Relaxed structures: TiWRu3Ni3

Biaxial strain was applied to TiWRu3Ni3 in the (100) plane. Positive strain is tensile. Indices refer to the conventional cell of the ordered crystal (Pmm2). On the tetragonal axes of the simpler crystal in which Ni and Ru aren't told apart, (100) is of the type {100}. The atoms and the rest of the lattice relaxed, so that the only stress is the imposed one.

TiWRu3Ni3 (Pmm2), relaxed in PBEsol (CP2K):
{"group": "Pmm2", "cell": {"a": 3.661, "b": 3.719, "c": 7.476}, "sites": [["Ni", "1b", 0, 0.5, 0.2475], ["Ni", "1b", 0, 0.5, 0.7561], ["Ni", "1c", 0.5, 0, 0.2476], ["Ru", "1c", 0.5, 0, 0.7521], ["Ru", "1d", 0.5, 0.5, 0.0074], ["Ru", "1d", 0.5, 0.5, 0.4931], ["Ti", "1a", 0, 0, 0.4972], ["W", "1a", 0, 0, 0.999]]}

TiWRu3Ni3 (Pmm2), +1.5% biaxial strain in the (100) plane, relaxed in PBE (VASP):
{"group": "Pmm2", "cell": {"a": 3.626, "b": 3.814, "c": 7.691}, "sites": [["Ni", "1b", 0, 0.5, 0.2472], ["Ni", "1b", 0, 0.5, 0.7559], ["Ni", "1c", 0.5, 0, 0.2468], ["Ru", "1c", 0.5, 0, 0.7533], ["Ru", "1d", 0.5, 0.5, 0.0067], ["Ru", "1d", 0.5, 0.5, 0.494], ["Ti", "1a", 0, 0, 0.4979], ["W", "1a", 0, 0, 0.9982]]}

TiWRu3Ni3 (Pmm2), +1.5% biaxial strain in the (100) plane, relaxed in PBEsol (CP2K):
{"group": "Pmm2", "cell": {"a": 3.593, "b": 3.775, "c": 7.588}, "sites": [["Ni", "1b", 0, 0.5, 0.2472], ["Ni", "1b", 0, 0.5, 0.7561], ["Ni", "1c", 0.5, 0, 0.247], ["Ru", "1c", 0.5, 0, 0.7529], ["Ru", "1d", 0.5, 0.5, 0.0071], ["Ru", "1d", 0.5, 0.5, 0.4936], ["Ti", "1a", 0, 0, 0.4973], ["W", "1a", 0, 0, 0.9988]]}

TiWRu3Ni3 (Pmm2), +3% biaxial strain in the (100) plane, relaxed in PBE (VASP):
{"group": "Pmm2", "cell": {"a": 3.553, "b": 3.87, "c": 7.804}, "sites": [["Ni", "1b", 0, 0.5, 0.2472], ["Ni", "1b", 0, 0.5, 0.7558], ["Ni", "1c", 0.5, 0, 0.2463], ["Ru", "1c", 0.5, 0, 0.754], ["Ru", "1d", 0.5, 0.5, 0.0064], ["Ru", "1d", 0.5, 0.5, 0.4943], ["Ti", "1a", 0, 0, 0.4978], ["W", "1a", 0, 0, 0.9982]]}

TiWRu3Ni3 (Pmm2), +3% biaxial strain in the (100) plane, relaxed in PBEsol (CP2K):
{"group": "Pmm2", "cell": {"a": 3.521, "b": 3.831, "c": 7.7}, "sites": [["Ni", "1b", 0, 0.5, 0.2472], ["Ni", "1b", 0, 0.5, 0.756], ["Ni", "1c", 0.5, 0, 0.2466], ["Ru", "1c", 0.5, 0, 0.7535], ["Ru", "1d", 0.5, 0.5, 0.0067], ["Ru", "1d", 0.5, 0.5, 0.494], ["Ti", "1a", 0, 0, 0.4972], ["W", "1a", 0, 0, 0.9988]]}

TiWRu3Ni3 (Pmm2), +4.5% biaxial strain in the (100) plane, relaxed in PBE (VASP):
{"group": "Pmm2", "cell": {"a": 3.478, "b": 3.927, "c": 7.918}, "sites": [["Ni", "1b", 0, 0.5, 0.2475], ["Ni", "1b", 0, 0.5, 0.7555], ["Ni", "1c", 0.5, 0, 0.2459], ["Ru", "1c", 0.5, 0, 0.7545], ["Ru", "1d", 0.5, 0.5, 0.0063], ["Ru", "1d", 0.5, 0.5, 0.4944], ["Ti", "1a", 0, 0, 0.4975], ["W", "1a", 0, 0, 0.9984]]}

TiWRu3Ni3 (Pmm2), +4.5% biaxial strain in the (100) plane, relaxed in PBEsol (CP2K):
{"group": "Pmm2", "cell": {"a": 3.447, "b": 3.886, "c": 7.812}, "sites": [["Ni", "1b", 0, 0.5, 0.2474], ["Ni", "1b", 0, 0.5, 0.7555], ["Ni", "1c", 0.5, 0, 0.2463], ["Ru", "1c", 0.5, 0, 0.7541], ["Ru", "1d", 0.5, 0.5, 0.0064], ["Ru", "1d", 0.5, 0.5, 0.4942], ["Ti", "1a", 0, 0, 0.4969], ["W", "1a", 0, 0, 0.9992]]}

TiWRu3Ni3 (Pmm2), +4.5% biaxial strain in the (100) plane, other dimensions held, relaxed in PBE (VASP):
{"group": "Pmm2", "cell": {"a": 3.695, "b": 3.927, "c": 7.918}, "sites": [["Ni", "1b", 0, 0.5, 0.2449], ["Ni", "1b", 0, 0.5, 0.7583], ["Ni", "1c", 0.5, 0, 0.2435], ["Ru", "1c", 0.5, 0, 0.7586], ["Ru", "1d", 0.5, 0.5, 0.0057], ["Ru", "1d", 0.5, 0.5, 0.4947], ["Ti", "1a", 0, 0, 0.4989], ["W", "1a", 0, 0, 0.9954]]}

TiWRu3Ni3 (Pmm2), +4.5% biaxial strain in the (100) plane, other dimensions held, relaxed in PBEsol (CP2K):
{"group": "Pmm2", "cell": {"a": 3.661, "b": 3.886, "c": 7.812}, "sites": [["Ni", "1b", 0, 0.5, 0.2454], ["Ni", "1b", 0, 0.5, 0.759], ["Ni", "1c", 0.5, 0, 0.244], ["Ru", "1c", 0.5, 0, 0.7574], ["Ru", "1d", 0.5, 0.5, 0.0061], ["Ru", "1d", 0.5, 0.5, 0.4942], ["Ti", "1a", 0, 0, 0.4979], ["W", "1a", 0, 0, 0.996]]}
